Relaxed structures: Pt4Au

In Pt4Au, a fraction x of the Au atoms was replaced by Ni. Every composition used one cell of 10 atoms with 2 of these sites, and the atoms and the lattice relaxed.

Pt4Au (I4/m), relaxed in HISS (doubtful: it relaxed to a cell whose proportions differ from the given one's by over 8%):
{"group": "I4/m", "cell": {"a": 6.509, "c": 3.667}, "sites": [["Au", "2a", 0, 0, 0], ["Pt", "8h", 0.11, 0.3074, 0.5]]}

Pt8NiAu (P4/m), spin-polarized, relaxed in PBEsol:
{"group": "P4/m", "cell": {"a": 6.172, "c": 3.891}, "sites": [["Au", "1d", 0.5, 0.5, 0.5], ["Ni", "1a", 0, 0, 0], ["Pt", "4j", 0.1935, 0.3877, 0], ["Pt", "4k", 0.0968, 0.7047, 0.5]]}

Pt8NiAu (P4/m), spin-polarized, relaxed in HSE06 (doubtful):
{"group": "P4/m", "cell": {"a": 6.191, "c": 3.968}, "sites": [["Au", "1d", 0.5, 0.5, 0.5], ["Ni", "1a", 0, 0, 0], ["Pt", "4j", 0.1918, 0.3862, 0], ["Pt", "4k", 0.0973, 0.7024, 0.5]]}

Pt8NiAu (P4/m), spin-polarized, relaxed in HISS (doubtful):
{"group": "P4/m", "cell": {"a": 6.198, "c": 3.919}, "sites": [["Au", "1d", 0.5, 0.5, 0.5], ["Ni", "1a", 0, 0, 0], ["Pt", "4j", 0.1925, 0.392, 0], ["Pt", "4k", 0.0976, 0.7038, 0.5]]}

Pt4Ni (I4/m), spin-polarized, relaxed in HSE06:
{"group": "I4/m", "cell": {"a": 6.146, "c": 3.866}, "sites": [["Ni", "2a", 0, 0, 0], ["Pt", "8h", 0.1032, 0.2996, 0.5]]}
